Relaxed structures: Mo3Sn

In Mo3Sn, every Sn atom was replaced by In, Sb or Pb. Each began in the structure of Mo3Sn, and the atoms and the lattice relaxed within its symmetry.

Mo3Sn (Pm-3n), relaxed in WC (GPAW):
{"group": "Pm-3n", "cell": {"a": 5.071}, "sites": [["Mo", "6c", 0, 0.5, 0.25], ["Sn", "2a", 0, 0, 0]]}

Mo3Sn (Pm-3n), relaxed in SG4 (VASP):
{"group": "Pm-3n", "cell": {"a": 5.066}, "sites": [["Mo", "6c", 0, 0.5, 0.25], ["Sn", "2a", 0, 0, 0]]}

Mo3In (Pm-3n), relaxed in SG4 (VASP):
{"group": "Pm-3n", "cell": {"a": 5.062}, "sites": [["In", "2a", 0, 0, 0], ["Mo", "6c", 0, 0.5, 0.25]]}

Mo3In (Pm-3n), relaxed in r2SCAN+SOC (our DFT code):
{"group": "Pm-3n", "cell": {"a": 5.091}, "sites": [["In", "2a", 0, 0, 0], ["Mo", "6c", 0, 0.5, 0.25]]}

Mo3In (Pm-3n), relaxed in HSE06 (our DFT code):
{"group": "Pm-3n", "cell": {"a": 5.063}, "sites": [["In", "2a", 0, 0, 0], ["Mo", "6c", 0, 0.5, 0.25]]}

Mo3In (Pm-3n), relaxed in WC (SIESTA):
{"group": "Pm-3n", "cell": {"a": 5.088}, "sites": [["In", "2a", 0, 0, 0], ["Mo", "6c", 0, 0.5, 0.25]]}

Mo3Sb (Pm-3n), relaxed in r2SCAN+SOC (our DFT code):
{"group": "Pm-3n", "cell": {"a": 5.09}, "sites": [["Mo", "6c", 0, 0.5, 0.25], ["Sb", "2a", 0, 0, 0]]}

Mo3Sb (Pm-3n), relaxed in HSE06 (our DFT code):
{"group": "Pm-3n", "cell": {"a": 5.062}, "sites": [["Mo", "6c", 0, 0.5, 0.25], ["Sb", "2a", 0, 0, 0]]}

Mo3Sb (Pm-3n), relaxed in WC (SIESTA):
{"group": "Pm-3n", "cell": {"a": 5.095}, "sites": [["Mo", "6c", 0, 0.5, 0.25], ["Sb", "2a", 0, 0, 0]]}

Mo3Pb (Pm-3n), relaxed in WC (GPAW):
{"group": "Pm-3n", "cell": {"a": 5.128}, "sites": [["Mo", "6c", 0, 0.5, 0.25], ["Pb", "2a", 0, 0, 0]]}

Mo3Pb (Pm-3n), relaxed in SG4 (VASP):
{"group": "Pm-3n", "cell": {"a": 5.122}, "sites": [["Mo", "6c", 0, 0.5, 0.25], ["Pb", "2a", 0, 0, 0]]}

Mo3Pb (Pm-3n), relaxed in r2SCAN+SOC (our DFT code):
{"group": "Pm-3n", "cell": {"a": 5.148}, "sites": [["Mo", "6c", 0, 0.5, 0.25], ["Pb", "2a", 0, 0, 0]]}

Mo3Pb (Pm-3n), relaxed in HSE06 (our DFT code):
{"group": "Pm-3n", "cell": {"a": 5.122}, "sites": [["Mo", "6c", 0, 0.5, 0.25], ["Pb", "2a", 0, 0, 0]]}

Mo3Pb (Pm-3n), held on the lattice of Mo3Sn, relaxed in SG4 (VASP):
{"group": "Pm-3n", "cell": {"a": 5.066}, "sites": [["Mo", "6c", 0, 0.5, 0.25], ["Pb", "2a", 0, 0, 0]]}

Mo3Pb (Pm-3n), held on the lattice of Mo3Sn, relaxed in r2SCAN+SOC (our DFT code):
{"group": "Pm-3n", "cell": {"a": 5.094}, "sites": [["Mo", "6c", 0, 0.5, 0.25], ["Pb", "2a", 0, 0, 0]]}

Mo3Pb (Pm-3n), held on the lattice of Mo3Sn, relaxed in HSE06 (our DFT code):
{"group": "Pm-3n", "cell": {"a": 5.066}, "sites": [["Mo", "6c", 0, 0.5, 0.25], ["Pb", "2a", 0, 0, 0]]}

Mo3Pb (Pm-3n), held on the lattice of Mo3Sn, relaxed in WC (SIESTA):
{"group": "Pm-3n", "cell": {"a": 5.094}, "sites": [["Mo", "6c", 0, 0.5, 0.25], ["Pb", "2a", 0, 0, 0]]}
